Relaxed structures: CClN

In CClN, every Cl atom was replaced by F, Br or I. Each began in the structure of CClN, and the atoms and the lattice relaxed within its symmetry.

CClN (Pmmn), relaxed in rVV10 (doubtful):
{"group": "Pmmn", "origin": 2, "cell": {"a": 3.785, "b": 5.411, "c": 5.629}, "sites": [["C", "2a", 0.25, 0.25, 0.4343], ["Cl", "2a", 0.25, 0.25, 0.1451], ["N", "2a", 0.25, 0.25, 0.6417]]}

CBrN (Pmmn), relaxed in rVV10:
{"group": "Pmmn", "origin": 2, "cell": {"a": 3.942, "b": 5.685, "c": 5.717}, "sites": [["Br", "2a", 0.25, 0.25, 0.1409], ["C", "2a", 0.25, 0.25, 0.4567], ["N", "2a", 0.25, 0.25, 0.6609]]}

CBrN (Pmmn), relaxed in r2SCAN+D3(BJ):
{"group": "Pmmn", "origin": 2, "cell": {"a": 4.006, "b": 5.683, "c": 5.754}, "sites": [["Br", "2a", 0.25, 0.25, 0.1458], ["C", "2a", 0.25, 0.25, 0.4548], ["N", "2a", 0.25, 0.25, 0.6561]]}

CIN (Pmmn), relaxed in r2SCAN+D3(BJ):
{"group": "Pmmn", "origin": 2, "cell": {"a": 4.375, "b": 6.13, "c": 5.924}, "sites": [["C", "2a", 0.25, 0.25, 0.4901], ["I", "2a", 0.25, 0.25, 0.1523], ["N", "2a", 0.25, 0.25, 0.6857]]}

CBrN (Pmmn), held on the lattice of CClN, relaxed in rVV10 (doubtful):
{"group": "Pmmn", "origin": 2, "cell": {"a": 3.785, "b": 5.411, "c": 5.629}, "sites": [["Br", "2a", 0.25, 0.25, 0.1395], ["C", "2a", 0.25, 0.25, 0.4593], ["N", "2a", 0.25, 0.25, 0.6666]]}

CBrN (Pmmn), held on the lattice of CClN, relaxed in r2SCAN+D3(BJ):
{"group": "Pmmn", "origin": 2, "cell": {"a": 3.831, "b": 5.413, "c": 5.664}, "sites": [["Br", "2a", 0.25, 0.25, 0.1434], ["C", "2a", 0.25, 0.25, 0.4565], ["N", "2a", 0.25, 0.25, 0.6608]]}
